Magnetic moments of Gd3Pd4As4 (Pmmm)

The starting structure is that of Eu3Pd4As4 (Pmmm), with Eu replaced by Gd.

Method
VASP relaxed the atoms and the lattice in PBE+U, with PBE PAW potentials (As, Pd, Gd), a 520 eV cutoff, Gaussian smearing of 0.1 eV, U = 6 eV on Gd f and 7×6×2 k-points along the computed cell's own vectors. The spins are collinear and spin–orbit coupling is left out, so no moment has an orbital part. An atom's moment is the part within a sphere round it, so the atoms' moments needn't add up to the cell's. In a test, a search of spin orders like the one below ended with antiparallel spins for three in four known antiferromagnets, and with parallel ones for seven in eight ferromagnets.

Computing times, on virtual CPUs of a shared server
Method | k-points | Work | Runs | Total CPU time
PBE+U (VASP) | 7×6×2 | 1 cell of 11 atoms, relaxed | 7 | 39 h
A total includes any relaxation, mostly from another method's geometry, and further runs for band edges, spin states, other properties or references, whose cells and meshes can differ.

The PBE+U formation energy is against the pure elements, each relaxed by the same method, and has no fitted corrections. In a test on known compounds, such values lay typically 0.05 eV per atom from measured enthalpies, and over 0.18 in one case of ten. It doesn't show whether the crystal is stable against other compounds.

Results
Net spin moment of the 11-atom cell: PBE+U gives 21.58 μB
Formation energy: PBE+U gives −0.964 eV/atom
Volume: PBE+U gives 20.13 Å³ per atom

In PBE+U the state given has parallel spins, and no gap or one of under 0.1 eV. Its spins started with sizes of 7 μB on Gd. The crystal was first relaxed from a start with parallel spins, and two other patterns of signs were then tried at that geometry. The first state is the one given. The nearest other had antiparallel spins that cancel, and lay within 1 meV per atom of Gd of it, above or below. So small a difference leaves the true order open. The relaxation kept the symmetry of the atoms and their starting spins. Any distortions of under 0.02 Å were then averaged out.

Structure
The crystal is orthorhombic, Pmmm (No. 47), with a = 4.040 Å, b = 4.279 Å, c = 12.809 Å. These and the sites are of the conventional cell, and the computed one has 11 atoms.

Element | Site | Position | Spin moment in PBE+U (μB)
As | 2q | 0, 0, 0.3787 | −0.02
As | 2r | 0, 1/2, 0.0997 | −0.03
Pd | 2q | 0, 0, 0.1881 | −0.01
Pd | 1d | 1/2, 0, 1/2 | 0.00
Pd | 1g | 0, 1/2, 1/2 | −0.02
Gd | 2t | 1/2, 1/2, 0.3002 | 6.92
Gd | 1b | 1/2, 0, 0 | 6.92